Relaxed structures from a DFT study of Ru on Hf's site in HfSiO4 (I41/amd)

They can include metastable forms and reference structures, such as a clean host or a free molecule. Learned potentials proposed many of the starting structures, and made any amorphous part.

A periodic cell (Hf15O64RuSi16, charge -1, atomic moments summing to 4.9 μB), relaxed in r2SCAN:
96
Lattice="6.5812 -6.5812 5.9708 6.5812 6.5812 5.9708 -6.5812 -6.5812 5.9708" pbc="T T T"
O -1.226 -1.65 2.663
O 1.214 -1.65 2.663
Si -0.006 -1.65 3.736
Hf 3.285 1.643 3.734
O 3.28 -2.866 4.142
O 3.281 -0.434 4.143
O -0.006 -2.87 4.808
O -0.006 -0.43 4.808
Hf -0.006 -4.943 5.231
Si 3.262 -1.65 5.226
O -4.507 -4.945 5.637
O -2.078 -4.937 5.647
O 2.067 -4.938 5.645
O 4.496 -4.945 5.636
O 2.067 1.638 5.645
O 4.496 1.646 5.636
O 2.031 -1.65 6.288
O 4.434 -1.65 6.335
Si -3.298 -4.939 6.721
Si 3.286 -4.939 6.72
Ru 6.576 -1.65 6.722
Hf -0.006 -1.649 6.724
Si 3.286 1.639 6.72
Hf 6.577 4.933 6.717
O -0.005 -6.153 7.143
O 6.575 -3.791 7.108
O -0.006 -3.724 7.13
O 6.575 0.491 7.107
O 6.575 -6.195 7.153
O 6.575 2.896 7.154
O -3.298 -6.159 7.795
O 3.287 -6.158 7.795
O -3.291 -3.729 7.805
O 3.28 -3.73 7.805
O 3.28 0.43 7.804
O 3.288 2.858 7.796
Hf -3.295 -8.231 8.209
Hf 3.283 -8.231 8.211
Si 6.576 -4.963 8.216
Si -0.006 -4.934 8.217
Hf 3.303 -1.65 8.205
Si 6.576 1.664 8.215
O -1.227 -8.231 8.601
O 1.215 -8.231 8.601
O -1.224 -1.65 8.627
O 1.212 -1.65 8.627
O 5.308 -1.65 8.73
O 7.843 -1.65 8.731
O -1.229 -4.918 9.284
O 1.218 -4.918 9.283
O 5.359 -4.946 9.299
O 7.791 -4.946 9.3
O 5.359 1.646 9.298
O 7.791 1.646 9.299
Si -0.006 -8.231 9.686
Hf 3.284 -4.938 9.708
Si 6.575 -1.65 9.725
Si -0.006 -1.65 9.706
Hf 3.282 1.638 9.708
Hf 9.869 1.638 9.704
O 3.29 -9.447 10.112
O 3.29 -7.015 10.113
O 3.262 -2.874 10.129
O 9.889 -2.873 10.128
O 3.262 -0.426 10.129
O 9.889 -0.427 10.129
O -0.006 -9.498 10.682
O -0.006 -6.964 10.681
O -0.007 -2.868 10.785
O 6.575 -2.87 10.811
O -0.006 -0.432 10.784
O 6.575 -0.43 10.811
Hf -0.004 -11.504 11.21
Si 3.308 -8.231 11.196
Hf -0.004 -4.959 11.21
Hf 6.575 -4.937 11.202
Si 3.278 -1.65 11.194
Si 9.873 -1.65 11.195
O 2.074 -4.936 11.608
O 4.503 -4.943 11.617
O 2.135 -8.231 12.304
O 4.54 -8.231 12.258
O 8.654 -1.65 12.269
O 11.082 -1.65 12.283
O 2.069 -1.65 12.282
O 4.497 -1.65 12.269
Si 3.283 -4.942 12.692
Hf 6.575 -1.651 12.691
O 6.576 -6.156 13.1
O 6.576 -3.728 13.114
O 3.289 -6.152 13.775
O 3.282 -3.722 13.766
Hf 3.265 -8.231 14.173
Si 6.575 -4.947 14.188
O 5.353 -4.963 15.255
O 7.799 -4.963 15.254

A periodic cell (Hf15O64RuSi16, charge +1, atomic moments summing to 2.9 μB), relaxed in r2SCAN:
96
Lattice="6.5812 -6.5812 5.9708 6.5812 6.5812 5.9708 -6.5812 -6.5812 5.9708" pbc="T T T"
O -1.223 -1.65 2.645
O 1.211 -1.65 2.645
Si -0.006 -1.65 3.72
Hf 3.291 1.637 3.731
O 3.324 -2.867 4.152
O 3.327 -0.433 4.153
O -0.006 -2.859 4.809
O -0.006 -0.443 4.812
Hf -0.006 -4.925 5.241
Si 3.364 -1.65 5.227
O -4.52 -4.941 5.639
O -2.084 -4.934 5.641
O 2.072 -4.935 5.64
O 4.508 -4.942 5.638
O 2.073 1.634 5.64
O 4.508 1.642 5.637
O 2.138 -1.65 6.309
O 4.603 -1.649 6.324
Si -3.304 -4.937 6.719
Si 3.292 -4.937 6.718
Hf -0.006 -1.65 6.689
Si 3.292 1.637 6.718
Hf 6.577 4.934 6.715
Ru 6.576 -1.65 7.001
O -0.006 -6.143 7.136
O 6.575 -6.098 7.123
O -0.006 -3.707 7.117
O 6.575 2.799 7.124
O 6.575 -3.643 7.154
O 6.575 0.343 7.153
O -3.298 -6.152 7.802
O 3.286 -6.151 7.803
O -3.319 -3.711 7.791
O 3.308 -3.712 7.791
O 3.307 0.412 7.792
O 3.289 2.85 7.803
Hf -3.284 -8.231 8.209
Hf 3.272 -8.231 8.211
Si -0.006 -4.92 8.204
Si 6.576 -4.913 8.228
Hf 3.222 -1.651 8.218
Si 6.576 1.612 8.228
O -1.218 -8.235 8.617
O 1.206 -8.235 8.617
O -1.212 -1.651 8.613
O 1.2 -1.651 8.613
O 5.387 -1.65 8.63
O 7.764 -1.65 8.63
O -1.229 -4.893 9.274
O 1.217 -4.893 9.273
O 5.356 -4.917 9.296
O 7.794 -4.917 9.297
O 5.357 1.615 9.297
O 7.794 1.615 9.298
Si -0.006 -8.23 9.721
Hf 3.278 -4.944 9.706
Si -0.006 -1.65 9.709
Hf 3.276 1.645 9.708
Hf 9.874 1.645 9.704
Si 6.575 -1.65 9.781
O 3.245 -9.448 10.123
O 3.244 -7.014 10.123
O 3.301 -2.858 10.107
O 9.852 -2.857 10.107
O 3.3 -0.441 10.107
O 9.852 -0.442 10.107
O -0.006 -9.498 10.713
O -0.006 -6.954 10.699
O -0.007 -2.862 10.788
O 6.575 -2.878 10.8
O -0.006 -0.436 10.786
O 6.576 -0.423 10.801
Hf -0.005 -11.51 11.162
Si 3.205 -8.231 11.197
Hf -0.004 -4.952 11.16
Hf 6.575 -4.956 11.209
Si 3.288 -1.65 11.201
Si 9.864 -1.65 11.201
O 2.061 -4.939 11.609
O 4.497 -4.947 11.612
O 1.966 -8.23 12.294
O 4.433 -8.231 12.279
O 2.067 -1.65 12.271
O 11.085 -1.65 12.272
O 4.506 -1.65 12.275
O 8.645 -1.65 12.276
Si 3.278 -4.944 12.69
Hf 6.575 -1.652 12.743
O 6.576 -6.175 13.09
O 6.576 -3.74 13.103
O 3.262 -6.17 13.762
O 3.281 -3.73 13.774
Hf 3.346 -8.231 14.186
Si 6.575 -4.96 14.175
O 5.354 -4.981 15.246
O 7.796 -4.981 15.246

A periodic cell (Hf41O168RuSi42, charge -2), relaxed in r2SCAN:
252
Lattice="-13.1625 0 5.9708 -6.5812 -13.1625 0 3.2906 3.2906 14.927" pbc="T T T"
O -4.48 -8.226 0.37
Si -3.29 -4.933 0.744
O -6.581 -10.34 1.144
O -6.58 -12.763 1.194
Ru -6.581 -8.226 1.24
O -9.866 -12.739 1.821
O -3.273 -6.137 1.836
O -3.294 -3.714 1.823
Si -6.581 -11.519 2.238
Si -6.581 -4.933 2.24
Hf -3.29 -1.645 2.238
O -1.219 -1.653 2.656
O -5.36 -1.634 2.656
O -7.927 -8.228 2.851
O -5.237 -8.227 2.852
O -11.951 -11.53 3.315
O -7.794 -11.517 3.334
O -7.794 -4.935 3.335
O -5.367 -4.936 3.336
Hf -9.871 -11.507 3.728
Hf -9.871 -4.946 3.73
Hf -3.293 -4.946 3.733
Si -6.58 -1.642 3.728
Si -6.582 -8.227 3.768
O -9.873 -2.865 4.143
O -3.289 -2.863 4.145
O -3.288 -0.427 4.145
O -9.93 -9.458 4.164
O -9.929 -6.995 4.165
O -3.234 -6.995 4.167
O -13.15 -9.442 4.8
O -6.582 -9.447 4.849
O -13.149 -7.005 4.8
O -6.582 -7.006 4.847
O -6.58 -2.857 4.811
O -6.583 -0.427 4.811
O 0 -0.433 4.812
Hf -13.165 -11.512 5.216
Hf -6.582 -11.513 5.224
Si -9.892 -8.227 5.218
Hf -13.165 -4.929 5.219
Hf -6.58 -4.939 5.226
Si -9.87 -1.647 5.22
Si -3.289 -1.645 5.222
O -17.655 -11.529 5.623
O -15.229 -11.517 5.639
O -11.094 -11.529 5.639
O -8.657 -11.517 5.641
O -11.094 -4.921 5.642
O -8.657 -4.934 5.643
O -4.504 -4.933 5.645
O -2.068 -4.923 5.644
O -15.213 -8.225 6.265
O -11.094 -8.226 6.319
O -8.667 -8.227 6.297
O -4.498 -8.228 6.299
O -11.082 -1.65 6.303
O -8.653 -1.646 6.299
O -4.506 -1.644 6.301
O -2.072 -1.645 6.301
Si -16.452 -11.519 6.712
Si -9.876 -11.518 6.714
Hf -13.172 -8.222 6.709
Hf -6.582 -8.225 6.718
Si -9.875 -4.933 6.717
Si -3.286 -4.934 6.722
Hf -13.163 -1.624 6.706
Hf -6.58 -1.645 6.712
O -13.16 -10.301 7.126
O -6.583 -10.303 7.14
O -6.586 -6.15 7.137
O -13.16 -6.147 7.128
O -13.163 -3.713 7.127
O -6.585 -3.716 7.127
O -6.582 0.429 7.129
O 0.002 0.426 7.129
O -16.437 -10.316 7.805
O -9.875 -10.303 7.795
O -3.287 -6.154 7.796
O -9.876 -6.15 7.796
O -9.871 -3.718 7.798
O -3.289 -3.714 7.797
O -9.873 0.424 7.791
O -3.292 0.427 7.79
Si -13.162 -11.516 8.206
Hf -16.463 -8.226 8.169
Hf -9.876 -8.227 8.202
Hf -3.289 -8.225 8.209
Si -13.161 -4.929 8.205
Si -6.584 -4.931 8.209
Hf -9.874 -1.642 8.207
Hf -3.29 -1.648 8.213
Si 0 1.641 8.211
O -14.374 -8.227 8.603
O -11.943 -8.227 8.629
O -7.803 -8.227 8.616
O -5.368 -8.231 8.617
O -11.941 -1.654 8.627
O -7.799 -1.646 8.616
O -5.369 -1.641 8.617
O -1.21 -1.643 8.616
O -18.53 -11.518 9.305
O -14.375 -11.521 9.288
O -11.944 -11.514 9.284
O -14.373 -4.926 9.29
O -11.943 -4.934 9.285
O -7.8 -4.931 9.287
O -5.364 -4.93 9.277
O -1.218 1.637 9.287
O 1.218 1.642 9.288
Hf -16.456 -11.505 9.7
Si -13.17 -8.228 9.695
Si -6.586 -8.23 9.697
Hf -9.866 -4.936 9.704
Hf -3.289 -4.937 9.719
Si -13.162 -1.647 9.699
Si -6.584 -1.643 9.697
Si 0.006 -1.643 9.698
Hf -3.289 1.641 9.701
O -16.398 -9.458 10.136
O -9.869 -9.445 10.113
O -9.87 -7.011 10.114
O -3.29 -7.026 10.108
O -9.868 -2.861 10.115
O -3.289 -2.845 10.109
O -9.867 -0.427 10.112
O -3.291 -0.424 10.093
O -6.6 -9.451 10.768
O -13.168 -9.444 10.777
O -13.168 -7.012 10.776
O -6.587 -7.013 10.772
O -13.158 -2.863 10.78
O -6.586 -2.859 10.773
O -6.596 -0.423 10.769
O 0.018 -0.422 10.769
Si -16.436 -8.227 11.192
Si -9.868 -8.229 11.192
Si -3.29 -8.244 11.193
Hf -13.163 -4.937 11.19
Hf -6.558 -4.936 11.198
Si -9.866 -1.642 11.193
Si -3.29 -1.629 11.195
Hf -6.581 1.642 11.192
Hf 0.001 1.644 11.197
O -17.668 -11.523 11.612
O -15.232 -11.529 11.61
O -11.088 -4.938 11.602
O -8.656 -4.938 11.604
O -4.505 -4.936 11.563
O -2.074 -4.936 11.561
O -4.507 1.637 11.606
O -2.077 1.635 11.606
O 2.077 1.656 11.606
O -4.528 -8.292 12.236
O -4.528 -1.581 12.238
O -2.052 -1.579 12.238
O -15.23 -8.228 12.288
O -11.089 -8.231 12.266
O -8.653 -8.229 12.272
O -11.086 -1.643 12.268
O -8.652 -1.645 12.274
Hf -13.163 -8.227 12.686
Hf -6.565 -8.222 12.684
Si -9.871 -4.939 12.684
Si -3.289 -4.936 12.684
Hf -6.564 -1.652 12.685
Hf -0.014 -1.652 12.685
Hf -13.16 -1.647 12.683
Si -9.869 1.641 12.686
Si -3.291 1.623 12.692
O -13.16 -10.301 13.099
O -6.592 -10.303 13.095
O -13.155 -6.153 13.093
O -6.574 -6.149 13.087
O -13.152 -3.72 13.095
O -6.574 -3.724 13.088
O -6.59 0.431 13.094
O 0.012 0.431 13.095
O -3.288 -6.273 13.544
O -3.289 -3.599 13.544
O -16.45 -10.304 13.761
O -9.874 -10.306 13.757
O -9.883 -6.159 13.757
O -9.883 -3.719 13.758
O -9.871 0.425 13.767
O -3.291 0.42 13.78
Hf -9.867 -8.234 14.176
Hf -3.29 -8.143 14.191
Si -13.156 -4.937 14.175
Si -6.552 -4.936 14.188
Hf -3.289 -1.729 14.193
Hf -9.866 -1.649 14.177
Si -6.582 1.643 14.177
Si 0 1.645 14.177
O -14.373 -8.231 14.592
O -11.943 -8.229 14.584
O -7.803 -8.228 14.594
O -5.377 -8.238 14.579
O -11.943 -1.645 14.585
O -7.803 -1.646 14.595
O -5.377 -1.634 14.58
O -1.202 -1.634 14.581
O -14.378 -4.936 15.242
O -7.825 -4.936 15.221
O -11.942 -4.937 15.254
O -5.394 -4.936 15.297
O -7.799 1.643 15.255
O -5.368 1.645 15.257
O -1.214 1.648 15.257
O 1.214 1.643 15.258
Si -13.156 -8.23 15.67
Si -6.581 -8.229 15.669
Hf -9.868 -4.94 15.67
Si -6.58 -1.643 15.67
Hf -9.872 1.648 15.673
Hf -3.29 1.624 15.663
O -16.452 -9.45 16.063
O -9.875 -9.449 16.08
O -9.876 -7.017 16.082
O -9.875 -2.858 16.082
O -3.29 -2.822 16.073
O -9.875 -0.427 16.085
O -3.289 -0.399 16.121
O -13.144 -9.45 16.741
O -13.155 -7.013 16.744
O -13.157 -2.86 16.743
O -6.579 -0.422 16.747
O -6.598 -7.025 16.761
O -6.598 -2.846 16.762
Hf -6.574 -4.936 17.125
Si -9.876 -8.234 17.161
Hf -13.181 -4.937 17.166
Si -9.876 -1.643 17.165
Hf -6.579 1.645 17.166
O -11.091 -4.935 17.576
O -8.661 -4.935 17.557
O -8.655 1.652 17.578
O -4.508 1.652 17.581
O -15.215 -8.292 18.208
O -11.092 -8.229 18.242
O -11.093 -1.644 18.242
O -8.659 -1.633 18.244
Si -9.869 -4.933 18.648
Hf -13.178 -8.221 18.655
Si -9.87 1.667 18.664
O -13.171 -6.149 19.059
O -13.172 -3.723 19.058
O -6.571 2.858 19.067
O -9.873 0.435 19.73
O -9.87 2.87 19.751
Si -13.194 -4.936 20.158
O -11.939 -1.644 20.566

A periodic cell (Hf41O168RuSi42, atomic moments summing to 3.8 μB), relaxed in r2SCAN:
252
Lattice="-13.1625 0 5.9708 -6.5812 -13.1625 0 3.2906 3.2906 14.927" pbc="T T T"
O -4.554 -8.226 0.387
Si -3.295 -4.939 0.745
O -6.581 -10.238 1.111
O -6.581 -12.671 1.154
O -9.869 -12.732 1.825
O -3.291 -6.153 1.83
O -3.293 -3.72 1.824
Si -6.582 -11.455 2.232
Si -6.582 -4.998 2.231
Hf -3.29 -1.645 2.237
O -5.366 -1.66 2.646
O -1.213 -1.628 2.646
O -7.842 -8.228 2.753
O -5.328 -8.226 2.752
O -11.949 -11.521 3.321
O -7.798 -11.468 3.309
O -7.798 -4.986 3.309
O -5.366 -4.984 3.308
Hf -9.876 -11.515 3.731
Hf -9.876 -4.939 3.731
Hf -3.286 -4.936 3.728
Si -6.581 -1.656 3.728
Si -6.585 -8.227 3.768
O -9.87 -2.864 4.145
O -3.289 -2.86 4.14
O -3.289 -0.428 4.141
O -9.904 -9.445 4.161
O -9.905 -7.007 4.16
O -3.266 -7.007 4.159
O -13.178 -9.442 4.816
O -13.178 -7.011 4.816
O -6.585 -7.012 4.849
O -6.582 -2.874 4.804
O -6.583 -0.437 4.806
O 0.001 -0.415 4.805
O -6.585 -9.441 4.851
Hf -13.166 -11.519 5.224
Hf -6.582 -11.507 5.232
Si -9.891 -8.226 5.237
Hf -13.167 -4.931 5.227
Hf -6.581 -4.945 5.23
Si -9.871 -1.646 5.223
Si -3.289 -1.644 5.221
O -17.672 -11.513 5.633
O -15.241 -11.517 5.637
O -11.092 -11.518 5.638
O -8.658 -11.516 5.633
O -11.092 -4.931 5.64
O -8.659 -4.934 5.634
O -4.503 -4.933 5.632
O -2.07 -4.93 5.635
O -15.288 -8.225 6.308
O -11.107 -8.224 6.316
O -8.671 -8.225 6.313
O -4.503 -8.228 6.311
O -11.089 -1.639 6.303
O -8.656 -1.645 6.303
O -4.507 -1.645 6.299
O -2.072 -1.643 6.3
Si -16.458 -11.512 6.717
Si -9.874 -11.515 6.715
Hf -13.184 -8.222 6.718
Hf -6.586 -8.226 6.733
Si -9.874 -4.933 6.717
Si -3.287 -4.934 6.713
Hf -13.161 -1.623 6.719
Hf -6.581 -1.646 6.713
O -13.17 -10.298 7.13
O -6.583 -10.304 7.143
O -13.169 -6.144 7.13
O -6.585 -6.148 7.138
O -13.163 -3.706 7.131
O -6.584 -3.718 7.127
O -6.583 0.431 7.127
O 0.002 0.429 7.132
O -16.454 -10.298 7.8
O -9.873 -10.3 7.797
O -3.288 -6.152 7.791
O -9.873 -6.147 7.799
O -9.871 -3.716 7.796
O -3.288 -3.716 7.791
O -9.875 0.433 7.796
O -3.29 0.431 7.792
Si -13.165 -11.516 8.208
Hf -16.46 -8.226 8.235
Hf -9.879 -8.224 8.214
Hf -3.288 -8.229 8.209
Si -13.162 -4.925 8.209
Si -6.583 -4.93 8.211
Hf -9.87 -1.641 8.209
Hf -3.288 -1.643 8.204
Si 0 1.64 8.216
O -14.379 -8.225 8.622
O -11.952 -8.223 8.623
O -7.801 -8.224 8.629
O -5.366 -8.226 8.628
O -11.947 -1.627 8.616
O -7.796 -1.644 8.621
O -5.366 -1.645 8.619
O -1.211 -1.646 8.619
O -18.529 -11.467 9.281
O -14.379 -11.516 9.29
O -11.948 -11.515 9.287
O -14.377 -4.929 9.29
O -11.945 -4.929 9.29
O -7.797 -4.929 9.293
O -5.364 -4.93 9.283
O -1.216 1.64 9.294
O 1.217 1.639 9.294
Hf -16.45 -11.515 9.701
Hf -9.873 -11.514 9.7
Si -13.164 -8.224 9.705
Si -6.583 -8.226 9.707
Hf -9.868 -4.933 9.706
Hf -3.285 -4.935 9.689
Si -13.161 -1.632 9.699
Si -6.58 -1.644 9.701
Si 0.004 -1.647 9.702
O -16.43 -9.445 10.13
O -9.873 -9.44 10.117
O -9.872 -7.008 10.119
O -3.287 -7.018 10.108
O -9.871 -2.858 10.113
O -3.288 -2.853 10.106
O -9.872 -0.427 10.115
O -3.29 -0.423 10.102
O -13.163 -9.441 10.784
O -6.585 -9.444 10.784
O -13.162 -7.008 10.783
O -6.582 -7.011 10.788
O -13.159 -2.851 10.776
O -6.581 -2.858 10.784
O -6.583 -0.427 10.78
O 0.005 -0.43 10.781
Si -16.446 -8.226 11.206
Si -9.869 -8.225 11.198
Si -3.289 -8.237 11.184
Hf -13.156 -4.932 11.193
Hf -6.567 -4.934 11.194
Si -9.869 -1.644 11.195
Si -3.289 -1.636 11.182
Hf -6.58 1.646 11.195
Hf 0 1.644 11.197
O -17.668 -11.521 11.605
O -15.235 -11.522 11.609
O -11.078 -4.934 11.611
O -8.642 -4.935 11.615
O -4.5 -4.935 11.572
O -2.073 -4.936 11.57
O -4.506 1.644 11.608
O -2.075 1.645 11.609
O 2.076 1.645 11.609
O -4.508 -8.255 12.26
O -15.231 -8.227 12.286
O -11.083 -8.227 12.279
O -8.653 -8.226 12.277
O -11.085 -1.645 12.276
O -8.653 -1.648 12.275
O -4.508 -1.618 12.258
O -2.071 -1.617 12.258
Hf -13.158 -8.226 12.691
Hf -6.578 -8.228 12.691
Si -9.859 -4.938 12.691
Si -3.286 -4.936 12.658
Hf -13.159 -1.643 12.684
Hf -6.579 -1.644 12.688
Hf -0.001 -1.645 12.688
Si -9.871 1.64 12.687
Si -3.29 1.644 12.689
O -13.158 -10.303 13.103
O -6.581 -10.302 13.102
O -13.15 -6.151 13.096
O -6.537 -6.151 13.113
O -13.15 -3.718 13.095
O -6.537 -3.72 13.112
O -6.58 0.427 13.1
O 0.002 0.428 13.101
O -3.288 -6.197 13.665
O -3.288 -3.676 13.666
O -16.453 -10.306 13.765
O -9.87 -10.307 13.773
O -9.857 -6.153 13.773
O -9.858 -3.724 13.774
O -9.87 0.425 13.768
O -3.29 0.428 13.77
Hf -3.29 -1.658 14.15
Hf -9.867 -8.233 14.183
Hf -3.29 -8.214 14.151
Si -13.148 -4.934 14.175
Si -6.528 -4.935 14.193
Hf -9.867 -1.649 14.182
Si -6.579 1.642 14.18
Si 0.001 1.644 14.181
O -14.373 -8.227 14.596
O -11.941 -8.227 14.596
O -7.793 -8.226 14.595
O -5.361 -8.222 14.591
O -5.361 -1.65 14.59
O -11.942 -1.648 14.593
O -7.793 -1.65 14.594
O -1.22 -1.649 14.589
O -14.367 -4.935 15.248
O -11.933 -4.937 15.258
O -7.751 -4.937 15.267
O -5.321 -4.936 15.317
O -7.795 1.64 15.261
O -5.362 1.635 15.26
O -1.216 1.639 15.261
O 1.217 1.651 15.261
Si -13.157 -8.229 15.675
Si -6.576 -8.223 15.674
Hf -9.857 -4.941 15.674
Ru -3.293 -4.936 15.703
Si -6.576 -1.652 15.673
Hf -9.871 1.64 15.672
Hf -3.29 1.622 15.675
O -3.292 -2.924 16.037
O -16.45 -9.451 16.075
O -9.87 -9.456 16.088
O -9.866 -7.018 16.087
O -9.867 -2.867 16.088
O -3.29 -0.492 16.08
O -9.87 -0.435 16.087
O -13.155 -9.448 16.751
O -13.157 -7.014 16.757
O -6.583 -7.009 16.759
O -13.158 -2.862 16.755
O -6.583 -2.866 16.758
O -6.579 -0.435 16.753
Si -9.872 -8.236 17.165
Hf -13.169 -4.937 17.16
Hf -6.582 -4.937 17.194
Si -9.872 -1.65 17.167
Hf -6.581 1.64 17.165
O -11.098 -4.938 17.581
O -8.666 -4.938 17.581
O -8.655 1.642 17.58
O -4.504 1.627 17.572
O -15.233 -8.257 18.23
O -11.089 -8.23 18.245
O -11.089 -1.649 18.247
O -8.658 -1.647 18.25
Hf -13.163 -8.23 18.66
Si -9.885 -4.936 18.661
Si -9.871 1.645 18.66
O -13.205 -6.152 19.081
O -13.205 -3.721 19.08
O -6.579 2.859 19.069
O -9.873 0.433 19.743
O -9.871 2.861 19.741
Si -13.219 -4.936 20.16
O -11.95 -1.645 20.564
